Computed properties of In3Ga2As5 (C2)

This crystal was modelled from In3Ga2P5 (C2; itself made from InP by substitution) by replacing P by As.

The geometry is from r2SCAN (VASP, 450 eV cutoff) under symmetry constraints. Single-point runs followed with the hybrid HSE06 (VASP). Values from PBEsol (VASP) follow a separate relaxation.

Computing times, on virtual CPUs of a shared Intel Xeon server
Method | k-points | One run
r2SCAN (VASP) | 6×6×4 | 4.4 min on 4 CPUs
PBEsol (VASP) | 6×6×4 | 3.6 min on 2 CPUs
SCAN (VASP) | 6×6×4 | 21 min on 2 CPUs
HSE06 (VASP) | 3×3×3 | 6.9 min on 16 CPUs
One run is the wall time to compute the 10-atom cell from scratch, at fixed geometry with those k-points, plus any analysis of its bands, orbitals and charges, which differs between methods.

The crystal is monoclinic (C2). Its primitive cell in JSON:
{"lattice_angstrom": [[6.6423, -2.967, -0.0135], [6.6423, 2.967, -0.0135], [-6.6559, 0.0, 6.6204]], "species": ["As", "As", "As", "As", "As", "Ga", "Ga", "In", "In", "In"], "fractional": [[0.347, 0.2471, 0.4118], [0.1578, 0.0249, 0.7968], [0.9751, 0.8422, 0.2032], [0.7529, 0.653, 0.5882], [0.5191, 0.4809, 0.0], [0.4024, 0.8048, 0.3028], [0.1952, 0.5976, 0.6972], [0.9965, 0.3965, 0.1008], [0.8008, 0.1992, 0.5], [0.6035, 0.0035, 0.8992]]}

Band gap (eV): r2SCAN gives 0.35, HSE06 gives 0.69, PBEsol gives 0.00
Formation energy (eV/atom): r2SCAN gives −0.410, PBEsol gives −0.236
Volume per atom (Å³): r2SCAN gives 26.04, PBEsol gives 25.88
Harmonic-mean electron mass (m_e): r2SCAN gives 0.023

In r2SCAN the valence edge is mainly As p; the conduction edge is mainly As s, In s and Ga s. The tight-binding model GFN1-xTB has no result, as it failed a test of convergence.

At 0 K, the machine-learned potential SevenNet-l3i5 finds no imaginary vibration in a supercell of 40 atoms.